Relaxed structures: Nd2Li3Ag

A uniaxial stress strained Nd2Li3Ag along [0001]. Positive strain is tensile. Indices refer to the conventional cell of the ordered crystal (R-3m). The atoms and the rest of the lattice relaxed, so that the only stress is the imposed one.

Nd2Li3Ag (R-3m), +1% uniaxial strain along [0001], spin-polarized, relaxed in PBEsol (VASP):
{"group": "R-3m", "cell": {"a": 5.538, "c": 15.031}, "sites": [["Ag", "3a", 0, 0, 0], ["Li", "9d", 0, 0.5, 0.5], ["Nd", "6c", 0, 0, 0.3684]]}

Nd2Li3Ag (R-3m), +2% uniaxial strain along [0001], spin-polarized, relaxed in PBEsol (VASP):
{"group": "R-3m", "cell": {"a": 5.531, "c": 15.18}, "sites": [["Ag", "3b", 0, 0, 0.5], ["Li", "9e", 0, 0.5, 0], ["Nd", "6c", 0, 0, 0.1331]]}

Nd2Li3Ag (R-3m), +3% uniaxial strain along [0001], spin-polarized, relaxed in PBEsol (VASP):
{"group": "R-3m", "cell": {"a": 5.513, "c": 15.329}, "sites": [["Ag", "3b", 0, 0, 0.5], ["Li", "9e", 0, 0.5, 0], ["Nd", "6c", 0, 0, 0.1328]]}

Nd2Li3Ag (R-3m), +3% uniaxial strain along [0001], other dimensions held, spin-polarized, relaxed in PBEsol (VASP):
{"group": "R-3m", "cell": {"a": 5.555, "c": 15.329}, "sites": [["Ag", "3b", 0, 0, 0.5], ["Li", "9e", 0, 0.5, 0], ["Nd", "6c", 0, 0, 0.1324]]}
